Relaxed structures: Hf3Ge2

Films of Hf3Ge2 with (100) faces were cut to different thicknesses. Each has the bulk's composition, and bare surfaces. The in-plane lattice was held at the bulk's, and all atoms relaxed.

Hf3Ge2 (P4/mbm), relaxed in PBEsol:
{"group": "P4/mbm", "cell": {"a": 7.081, "c": 3.653}, "sites": [["Ge", "4g", 0.1303, 0.3697, 0], ["Hf", "2a", 0, 0, 0], ["Hf", "4h", 0.1706, 0.6706, 0.5]]}

The (100) surface of Hf3Ge2 (P4/mbm), 3.5 Å film, relaxed in PBEsol:
5
Lattice="7.0807 0 0 0 3.6533 0 0 0 15.4168" pbc="T T F"
Ge 0.809 0 6.68
Hf 5.792 1.827 6.728
Hf 3.54 0 7.708
Ge 6.271 0 8.737
Hf 1.289 1.827 8.688

The (100) surface of Hf3Ge2 (P4/mbm), 7.1 Å film, relaxed in PBEsol:
10
Lattice="7.0807 0 0 0 3.6533 0 0 0 18.9571" pbc="T T F"
Hf 5.865 1.827 6.654
Ge 0.894 0 6.761
Hf 3.548 0 7.666
Ge 6.193 0 8.651
Hf 1.201 1.827 8.96
Hf 4.741 1.827 9.997
Ge 2.653 0 10.306
Hf 0.008 0 11.291
Ge 4.435 0 12.196
Hf 2.325 1.827 12.303

The (100) surface of Hf3Ge2 (P4/mbm), 10.6 Å film, relaxed in PBEsol:
15
Lattice="7.0807 0 0 0 3.6533 0 0 0 22.4975" pbc="T T F"
Hf 5.81 1.827 6.646
Ge 0.837 0 6.753
Hf 3.515 0 7.68
Ge 6.152 0 8.643
Hf 1.193 1.827 8.923
Hf 4.722 1.827 10.024
Ge 2.611 0 10.329
Hf 0 0 11.249
Ge 4.469 0 12.168
Hf 2.358 1.827 12.474
Hf 5.888 1.827 13.574
Ge 0.929 0 13.855
Hf 3.565 0 14.818
Ge 6.244 0 15.745
Hf 1.271 1.827 15.851

The (100) surface of Hf3Ge2 (P4/mbm), 14.2 Å film, relaxed in PBEsol:
20
Lattice="7.0807 0 0 0 3.6533 0 0 0 26.0378" pbc="T T F"
Hf 5.833 1.827 6.65
Ge 0.862 0 6.743
Hf 3.536 0 7.682
Ge 6.178 0 8.645
Hf 1.215 1.827 8.915
Hf 4.752 1.827 10.021
Ge 2.627 0 10.32
Hf 0.018 0 11.258
Ge 4.483 0 12.16
Hf 2.358 1.827 12.461
Hf 5.898 1.827 13.577
Ge 0.943 0 13.878
Hf 3.559 0 14.779
Ge 6.167 0 15.718
Hf 1.211 1.827 16.017
Hf 4.755 1.827 17.122
Ge 2.638 0 17.393
Hf 7.077 0 18.356
Ge 4.402 0 19.295
Hf 2.293 1.827 19.388
